Computed properties of Pd5Ni3 (Cmm2)

This crystal was modelled from Pt5Ni3 (Cmm2; itself made from Pt by substitution) by replacing Pt by Pd.

Method
VASP relaxed the cell in PBE, with PBE PAW potentials (Ni, Pd), a 450 eV cutoff, Gaussian smearing of 0.1 eV. A copy was also relaxed with the machine-learned potential PET-OMat-S.

Computing times, on virtual CPUs of a shared server
Method | k-points | One run
PBE (VASP) | 8×8×7 | 2.2 min on 6 CPUs
PET-OMat-S | n/a | under 1 s on 1 CPU
One run is the wall time to compute the 8-atom cell from scratch, at fixed geometry with those k-points, plus any analysis of its bands, orbitals and charges, which differs between methods.

The density of states is a broadened average over interpolated bands, and can be 20% or more from the value at the Fermi level itself. The spins were started parallel, and another order may lie lower.

Structure
data_Pd5Ni3
_symmetry_space_group_name_H-M 'Cmm2'
_symmetry_Int_Tables_number 35
_cell_length_a 5.43
_cell_length_b 7.497
_cell_length_c 5.443
_cell_angle_alpha 90
_cell_angle_beta 90
_cell_angle_gamma 90
loop_
_atom_site_label
_atom_site_fract_x
_atom_site_fract_y
_atom_site_fract_z
Ni1 0.25 0.25 0.5048
Ni2 0 0.5 0.7434
Pd1 0.25 0.25 0.9917
Pd2 0 0 0.2564
Pd3 0 0 0.7365
Pd4 0 0.5 0.2707

Properties
Property | Method and value
Formation energy (eV/atom) | PBE gives 0.037, PET-OMat-S gives 0.029
Spin moment per atom (μB) | PBE gives 0.50
Volume per atom (Å³) | PBE gives 13.85, PET-OMat-S gives 13.77
Bulk modulus (GPa) | PET-OMat-S gives 173
Density of states at E_F (states/eV per atom) | PBE gives 1.62

It has no band gap in PBE, and the states at the Fermi level are mainly Ni d and Pd d.

Stability
At 0 K, PET-OMat-S finds no imaginary vibration in a supercell of 64 atoms. In PBE it is unstable against its elements.